Relaxed structures: Fe4CoPtNi2

In Fe4CoPtNi2, one Ni atom in 8 (next to 8 Fe and 4 Pt) was replaced by B, Zn or Ga. All runs used one cell of 32 atoms, in which the atoms and the lattice relaxed.

B substituting for Ni (next to 8 Fe and 4 Pt) in Fe4CoPtNi2 (P4/mmm), 1 in 8, spin-polarized, relaxed in PBEsol:
{"group": "I4/mmm", "cell": {"a": 7.048, "c": 14.557}, "sites": [["B", "2b", 0, 0, 0.5], ["Co", "8f", 0.25, 0.25, 0.25], ["Fe", "16n", 0, 0.2492, 0.3654], ["Fe", "16n", 0, 0.2509, 0.1284], ["Ni", "2a", 0, 0, 0], ["Ni", "4c", 0, 0.5, 0], ["Ni", "4d", 0, 0.5, 0.25], ["Ni", "4e", 0, 0, 0.2462], ["Pt", "8h", 0.2336, 0.2336, 0.5]]}

Zn substituting for Ni (next to 8 Fe and 4 Pt) in Fe4CoPtNi2 (P4/mmm), 1 in 8, spin-polarized, relaxed in PBEsol:
{"group": "I4/mmm", "cell": {"a": 7.187, "c": 14.278}, "sites": [["Co", "8f", 0.25, 0.25, 0.25], ["Fe", "16n", 0, 0.2482, 0.1317], ["Fe", "16n", 0, 0.2545, 0.3673], ["Ni", "2a", 0, 0, 0], ["Ni", "4c", 0, 0.5, 0], ["Ni", "4d", 0, 0.5, 0.25], ["Ni", "4e", 0, 0, 0.2517], ["Pt", "8h", 0.2492, 0.2492, 0], ["Zn", "2b", 0, 0, 0.5]]}

Ga substituting for Ni (next to 8 Fe and 4 Pt) in Fe4CoPtNi2 (P4/mmm), 1 in 8, spin-polarized, relaxed in PBEsol:
{"group": "I4/mmm", "cell": {"a": 7.174, "c": 14.354}, "sites": [["Co", "8f", 0.25, 0.25, 0.25], ["Fe", "16n", 0, 0.2485, 0.3683], ["Fe", "16n", 0, 0.2545, 0.1333], ["Ga", "2a", 0, 0, 0], ["Ni", "2b", 0, 0, 0.5], ["Ni", "4c", 0, 0.5, 0], ["Ni", "4d", 0, 0.5, 0.25], ["Ni", "4e", 0, 0, 0.2491], ["Pt", "8h", 0.2492, 0.2492, 0.5]]}
